Computed properties of Sc8TaSbS4 (Amm2)

This crystal was derived from Sc4SbS2 (Cmcm) by replacing 50% of the Sb by Ta in an ordered pattern.

How was it computed?
Our DFT code relaxed the cell in r2SCAN, with our DFT code's soft PAW datasets, plane waves to 500 eV, Gaussian smearing of 0.1 eV. A copy was also relaxed with the hybrid HSE06 (our DFT code) and PBEsol (our DFT code).

Computing times, on virtual CPUs of a shared AMD EPYC server
Method | k-points | One run
r2SCAN (our DFT code) | 8×8×3 | 2.5 min on 1 CPU
PBEsol (our DFT code) | 8×8×3 | 94 s on 1 CPU
TPSS (VASP) | 8×8×3 | not given
OFR2 (VASP) | 8×8×3 | not given
HSE06 (our DFT code) | 8×8×3 | 84 s on 12 CPUs
One run is the wall time to compute the 14-atom cell from scratch, at fixed geometry with those k-points, plus any analysis of its bands, orbitals and charges, which differs between methods.

A machine-learned potential finds that this structure, once disturbed, distorts and gains at least 9 meV per atom. The formation energy's elemental references include the S8 molecule. HSE06 tends to make a metal's bands too wide and its moments too large, so a GGA is often nearer to measurement. The density of states is a broadened average over interpolated bands, and can be 20% or more from the value at the Fermi level itself.

Where are the atoms?
The crystal is orthorhombic (Amm2). Its primitive cell in POSCAR format:
Sc8TaSbS4
1.0
5.31 3.6012 0
-6.415 -0.1087 0
0 0 12.8711
S Sc Ta Sb
4 8 1 1
Direct
0.6347 0.3653 0.0512
0.3683 0.6317 0.9395
0.3683 0.6317 0.5605
0.6347 0.3653 0.4488
0.9868 0.0132 0.0364
0.9868 0.0132 0.4636
0.5794 0.4206 0.25
0.4258 0.5742 0.75
0.7344 0.2656 0.6187
0.2695 0.7305 0.3785
0.2695 0.7305 0.1215
0.7344 0.2656 0.8813
0.8991 0.1009 0.25
0.1085 0.8915 0.75

What is known of its stability?
At 0 K, PBEsol finds almost no stiffness against one strain.

What does the calculation predict?
Property | Method and value
Formation energy (eV/atom) | r2SCAN gives −1.316, HSE06 gives −1.270, PBEsol gives −1.217
Volume per atom (Å³) | r2SCAN gives 20.71, HSE06 gives 20.68, PBEsol gives 19.83
Bulk modulus (GPa) | r2SCAN gives 82
Density of states within 0.4 eV of E_F (states/eV per atom) | r2SCAN gives 0.68, HSE06 gives 0.50, PBEsol gives 0.75

It has no band gap in r2SCAN, and the states at the Fermi level are mainly Sc d. It has none in HSE06 either.